Crystal record: Ca7NiPt2O12 (R32)

The starting structure is that of Ca7CuPt2O12 (C2), with Cu replaced by Ni.

VASP relaxed the atoms and the lattice in PBE+U, with PBE PAW potentials (O, Ca_pv, Ni_pv, Pt), a 520 eV cutoff, Gaussian smearing of 0.05 eV, U = 6.2 eV on Ni d and 4×4×4 k-points along the computed cell's own vectors. r2SCAN was run once at that geometry, with no U, from the same starting spins. The spins are collinear and spin–orbit coupling is left out, so no moment has an orbital part. An atom's moment is the part within a sphere round it, so the atoms' moments needn't add up to the cell's. In a test, such moments on V to Ni lay typically 0.2 to 0.4 μB from measured ordered moments.

Computing times, on virtual CPUs of a shared server
Method | k-points | Work | Runs | Total CPU time
PBE+U (VASP) | 4×4×4 | 1 cell of 22 atoms, relaxed | 2 | 42 min
r2SCAN (VASP) | 4×4×4 | 1 cell of 22 atoms, fixed geometry | 1 | 40 min
A total includes any relaxation, mostly from another method's geometry, and further runs for band edges, spin states, other properties or references, whose cells and meshes can differ.

The PBE+U formation energy is against the pure elements, each relaxed by the same method but with no U on Ni. It includes the fitted corrections of Wang et al. (2021) that the Materials Project uses: −0.687 eV for each O and −2.541 eV for each Ni. In a test on known compounds, such values lay typically 0.05 eV per atom from measured enthalpies, and over 0.18 in one case of ten. It doesn't show whether the crystal is stable against other compounds.

The crystal is trigonal (R32). Its 22-atom cell in extended XYZ format, in Å:
22
Lattice="4.5962 -4.6717 -0.0118 4.5962 4.6717 -0.0118 -0.1354 0 6.5522" pbc="T T T"
O 6.63 -1.787 2.931
O 5.163 1.274 1.978
O 2.427 -1.787 3.598
O 6.688 1.748 6.227
O 2.369 1.748 0.301
O 4.023 -1.32 1.384
O 0.999 0.755 4.378
O 3.894 1.274 4.55
O 5.034 -1.32 5.144
O 1.157 -0.701 1.171
O 7.9 -0.701 5.357
O 8.058 0.755 2.151
Ca 4.596 -3.607 -0.012
Ca 6.185 0.628 4.148
Ca 2.842 -0.675 5.604
Ca 4.529 3.672 3.264
Ca 2.872 0.628 2.38
Ca 4.596 2.331 -0.012
Ca 6.215 -0.675 0.924
Ni 4.529 -2.341 3.264
Pt 6.771 -2.341 4.881
Pt 2.286 -2.341 1.648

Spin moments in μB, in the same order of atoms:
PBE+U: 0.03 0.00 0.03 0.00 0.00 0.03 0.03 0.00 0.03 0.00 0.00 0.03 0.00 0.00 0.00 0.00 0.00 0.00 0.00 1.77 0.00 0.00
r2SCAN: 0.05 0.00 0.05 0.00 0.00 0.05 0.05 0.00 0.05 0.00 0.00 0.05 0.00 0.00 0.00 0.00 0.00 0.00 0.00 1.64 0.00 0.00

Property | Method and value
Net spin moment of the 22-atom cell | PBE+U gives 2.00 μB, r2SCAN gives 2.00 μB
Formation energy | PBE+U gives −2.535 eV/atom
Volume | PBE+U gives 12.79 Å³ per atom

In PBE+U the state given has parallel spins, and a gap at the computed k-points. Its spins started with sizes of 3 μB on Ni. The crystal was relaxed from a start with parallel spins. No other order was tried, so the true one is left open. The relaxation kept the symmetry of the atoms and their starting spins. Any distortions of under 0.02 Å were then averaged out. The crystal started in the space group C2 and ended in R32.